Hexagonal Cd2Cu3Ga from first principles

Cd2Cu3Ga was derived from Mg2Cu3Ga (P63/mmc) by replacing Mg by Cd.

r2SCAN: meta-GGA DFT (our DFT code), gave the structure
SevenNet-l3i5: machine-learned potential, relaxed for itself

Computing times, on virtual CPUs of a shared AMD EPYC server
Method | k-points | One run
r2SCAN (our DFT code) | 8×8×5 | 77 s on 1 CPU
r2SCAN (GPAW) | 8×8×5 | not given
mBEEF (VASP) | 8×8×5 | not given
r2SCAN+D4 (our DFT code) | 8×8×5 | 90 s on 4 CPUs
HSE06 (our DFT code) | 8×8×5 | 60 s on 16 CPUs
SevenNet-l3i5 | n/a | 1.2 s on 1 CPU
One run is the wall time to compute the 12-atom cell from scratch, at fixed geometry with those k-points, plus any analysis of its bands, orbitals and charges, which differs between methods.

The density of states is a broadened average over interpolated bands, and can be 20% or more from the value at the Fermi level itself.

The crystal is hexagonal (P63/mmc). Its primitive cell in fractional coordinates:
a, b, c = 5.119, 5.119, 7.84 Å; α, β, γ = 90°, 90°, 120°
Cd 0.3333 0.6667 0.0633
Cd 0.6667 0.3333 0.9367
Cd 0.6667 0.3333 0.5633
Cd 0.3333 0.6667 0.4367
Cu 0.8294 0.6589 0.25
Cu 0.1706 0.3411 0.75
Cu 0.1706 0.8294 0.75
Cu 0.8294 0.1706 0.25
Cu 0.3411 0.1706 0.25
Cu 0.6589 0.8294 0.75
Ga 0 0 0
Ga 0 0 0.5

Formation energy (eV/atom): r2SCAN gives −0.076, SevenNet-l3i5 gives −0.058
Volume per atom (Å³): r2SCAN gives 14.83, SevenNet-l3i5 gives 15.36
Bulk modulus (GPa): SevenNet-l3i5 gives 106
Density of states within 0.4 eV of E_F (states/eV per atom): r2SCAN gives 0.18

It has no band gap in r2SCAN. It has none in HSE06 either. With 11×11×6 k-points in place of 8×8×5, r2SCAN gives a density of states within 0.4 eV of E_F of 0.21 states/eV per atom.

At 0 K, SevenNet-l3i5 finds no imaginary vibration in a supercell of 48 atoms.